Relaxed structures: Mg3Sc4Ru

Films of Mg3Sc4Ru with (110) faces were cut to different thicknesses. Each has the bulk's composition, and bare surfaces. Indices refer to the conventional cell of the ordered crystal (P4/mmm). The in-plane lattice was held at the bulk's, and all atoms relaxed.

The (110) surface of Mg3Sc4Ru (P4/mmm), 4.5 Å film, relaxed in r2SCAN:
16
Lattice="16.5037 0 0 0 4.5966 0 0 0 15.2747" pbc="T T F"
Sc 6.795 2.298 6.487
Sc 9.708 2.298 6.487
Mg 0 0 6.635
Mg 4.533 0 6.61
Mg 11.971 0 6.61
Sc 2.299 2.298 6.603
Sc 14.205 2.298 6.603
Ru 8.252 0 6.657
Mg 0 2.298 8.64
Ru 8.252 2.298 8.618
Sc 2.299 0 8.672
Sc 14.205 0 8.672
Mg 4.533 2.298 8.665
Mg 11.971 2.298 8.665
Sc 6.795 0 8.787
Sc 9.708 0 8.787

The (110) surface of Mg3Sc4Ru (P4/mmm), 4.5 Å film, relaxed in PBEsol:
16
Lattice="16.4061 0 0 0 4.5495 0 0 0 15.2747" pbc="T T F"
Sc 6.753 2.275 6.497
Sc 9.653 2.275 6.497
Mg 0 0 6.616
Mg 4.489 0 6.6
Mg 11.917 0 6.6
Sc 2.271 2.275 6.615
Sc 14.135 2.275 6.615
Ru 8.203 0 6.672
Ru 8.203 2.275 8.603
Sc 2.271 0 8.659
Sc 14.135 0 8.659
Mg 0 2.275 8.659
Mg 4.489 2.275 8.675
Mg 11.917 2.275 8.675
Sc 6.753 0 8.777
Sc 9.653 0 8.777

The (110) surface of Mg3Sc4Ru (P4/mmm), 6.8 Å film, relaxed in r2SCAN:
24
Lattice="16.5037 0 0 0 4.5966 0 0 0 17.5494" pbc="T T F"
Sc 6.784 2.298 6.436
Sc 9.72 2.298 6.436
Mg 0 0 6.639
Mg 4.499 0 6.566
Ru 8.252 0 6.627
Mg 12.004 0 6.566
Sc 2.258 2.298 6.634
Sc 14.246 2.298 6.634
Sc 2.324 0 8.775
Sc 6.776 0 8.775
Sc 9.727 0 8.775
Sc 14.18 0 8.775
Mg 0 2.298 8.775
Mg 4.541 2.298 8.775
Ru 8.252 2.298 8.775
Mg 11.963 2.298 8.775
Mg 0 0 10.91
Ru 8.252 0 10.922
Sc 2.258 2.298 10.915
Sc 14.246 2.298 10.915
Mg 4.499 0 10.983
Mg 12.004 0 10.983
Sc 6.784 2.298 11.113
Sc 9.72 2.298 11.113

The (110) surface of Mg3Sc4Ru (P4/mmm), 6.8 Å film, relaxed in PBEsol:
24
Lattice="16.4061 0 0 0 4.5495 0 0 0 17.5494" pbc="T T F"
Sc 6.747 2.275 6.462
Sc 9.659 2.275 6.462
Mg 0 0 6.617
Mg 4.456 0 6.562
Mg 11.95 0 6.562
Ru 8.203 0 6.657
Sc 2.243 2.275 6.662
Sc 14.163 2.275 6.662
Sc 2.291 0 8.775
Sc 6.725 0 8.775
Sc 9.681 0 8.775
Sc 14.115 0 8.775
Mg 0 2.275 8.775
Mg 4.503 2.275 8.775
Ru 8.203 2.275 8.775
Mg 11.903 2.275 8.775
Mg 0 0 10.932
Ru 8.203 0 10.892
Sc 2.243 2.275 10.887
Sc 14.163 2.275 10.887
Mg 4.456 0 10.988
Mg 11.95 0 10.988
Sc 6.747 2.275 11.088
Sc 9.659 2.275 11.088

The (110) surface of Mg3Sc4Ru (P4/mmm), 9.1 Å film, relaxed in r2SCAN:
32
Lattice="16.5037 0 0 0 4.5966 0 0 0 19.8242" pbc="T T F"
Mg 4.465 0 6.545
Mg 12.039 0 6.545
Sc 6.776 2.298 6.45
Sc 9.727 2.298 6.45
Mg 0 0 6.624
Ru 8.252 0 6.642
Sc 2.231 2.298 6.568
Sc 14.272 2.298 6.568
Mg 4.477 2.298 8.723
Mg 12.027 2.298 8.723
Sc 2.292 0 8.767
Sc 6.746 0 8.755
Sc 9.758 0 8.755
Sc 14.211 0 8.767
Mg 0 2.298 8.784
Ru 8.252 2.298 8.758
Mg 0 0 11.04
Mg 4.477 0 11.101
Ru 8.252 0 11.067
Mg 12.027 0 11.101
Sc 2.292 2.298 11.057
Sc 6.746 2.298 11.07
Sc 9.758 2.298 11.07
Sc 14.211 2.298 11.057
Mg 0 2.298 13.2
Ru 8.252 2.298 13.182
Sc 2.231 0 13.256
Sc 14.272 0 13.256
Mg 4.465 2.298 13.28
Mg 12.039 2.298 13.28
Sc 6.776 0 13.374
Sc 9.727 0 13.374

The (110) surface of Mg3Sc4Ru (P4/mmm), 9.1 Å film, relaxed in PBEsol:
32
Lattice="16.4061 0 0 0 4.5495 0 0 0 19.8242" pbc="T T F"
Sc 6.741 2.275 6.49
Sc 9.665 2.275 6.49
Mg 0 0 6.614
Mg 4.424 0 6.558
Mg 11.982 0 6.558
Sc 2.208 2.275 6.588
Sc 14.198 2.275 6.588
Ru 8.203 0 6.686
Mg 4.43 2.275 8.734
Mg 11.976 2.275 8.734
Sc 2.26 0 8.77
Sc 6.697 0 8.769
Sc 9.709 0 8.769
Sc 14.146 0 8.77
Mg 0 2.275 8.789
Ru 8.203 2.275 8.771
Mg 0 0 11.035
Mg 4.43 0 11.09
Ru 8.203 0 11.053
Mg 11.976 0 11.09
Sc 2.26 2.275 11.054
Sc 6.697 2.275 11.055
Sc 9.709 2.275 11.055
Sc 14.146 2.275 11.054
Ru 8.203 2.275 13.138
Sc 2.208 0 13.237
Sc 14.198 0 13.237
Mg 0 2.275 13.21
Sc 6.741 0 13.335
Sc 9.665 0 13.335
Mg 4.424 2.275 13.266
Mg 11.982 2.275 13.266

The (110) surface of Mg3Sc4Ru (P4/mmm), 11.4 Å film, relaxed in r2SCAN:
40
Lattice="16.5037 0 0 0 4.5966 0 0 0 22.0989" pbc="T T F"
Sc 6.772 2.298 6.445
Sc 9.732 2.298 6.445
Mg 4.457 0 6.536
Mg 12.047 0 6.536
Mg 0 0 6.581
Ru 8.252 0 6.639
Sc 2.206 2.298 6.554
Sc 14.298 2.298 6.554
Sc 2.262 0 8.748
Sc 14.242 0 8.748
Mg 4.453 2.298 8.721
Mg 12.051 2.298 8.721
Sc 6.742 0 8.753
Sc 9.762 0 8.753
Mg 0 2.298 8.774
Ru 8.252 2.298 8.766
Mg 0 0 11.049
Mg 4.439 0 11.049
Ru 8.252 0 11.049
Mg 12.064 0 11.049
Sc 2.247 2.298 11.049
Sc 6.736 2.298 11.049
Sc 9.768 2.298 11.049
Sc 14.257 2.298 11.049
Sc 6.742 0 13.346
Sc 9.762 0 13.346
Mg 0 2.298 13.325
Ru 8.252 2.298 13.333
Sc 2.262 0 13.351
Sc 14.242 0 13.351
Mg 4.453 2.298 13.377
Mg 12.051 2.298 13.377
Mg 0 0 15.518
Ru 8.252 0 15.459
Sc 2.206 2.298 15.545
Sc 14.298 2.298 15.545
Mg 4.457 0 15.563
Mg 12.047 0 15.563
Sc 6.772 2.298 15.654
Sc 9.732 2.298 15.654

The (110) surface of Mg3Sc4Ru (P4/mmm), 11.4 Å film, relaxed in PBEsol:
40
Lattice="16.4061 0 0 0 4.5495 0 0 0 22.0989" pbc="T T F"
Sc 6.739 2.275 6.496
Sc 9.667 2.275 6.496
Mg 0 0 6.585
Mg 4.422 0 6.562
Mg 11.985 0 6.562
Sc 2.194 2.275 6.592
Sc 14.212 2.275 6.592
Ru 8.203 0 6.698
Mg 4.411 2.275 8.748
Mg 11.995 2.275 8.748
Sc 2.232 0 8.755
Sc 6.694 0 8.781
Sc 9.712 0 8.781
Sc 14.174 0 8.755
Mg 0 2.275 8.791
Ru 8.203 2.275 8.792
Mg 0 0 11.049
Mg 4.39 0 11.049
Ru 8.203 0 11.049
Mg 12.016 0 11.049
Sc 2.22 2.275 11.049
Sc 6.692 2.275 11.049
Sc 9.714 2.275 11.049
Sc 14.186 2.275 11.049
Sc 2.232 0 13.344
Sc 6.694 0 13.318
Sc 9.712 0 13.318
Sc 14.174 0 13.344
Mg 0 2.275 13.308
Ru 8.203 2.275 13.307
Mg 4.411 2.275 13.351
Mg 11.995 2.275 13.351
Ru 8.203 0 15.401
Mg 0 0 15.514
Mg 4.422 0 15.537
Mg 11.985 0 15.537
Sc 2.194 2.275 15.507
Sc 14.212 2.275 15.507
Sc 6.739 2.275 15.603
Sc 9.667 2.275 15.603
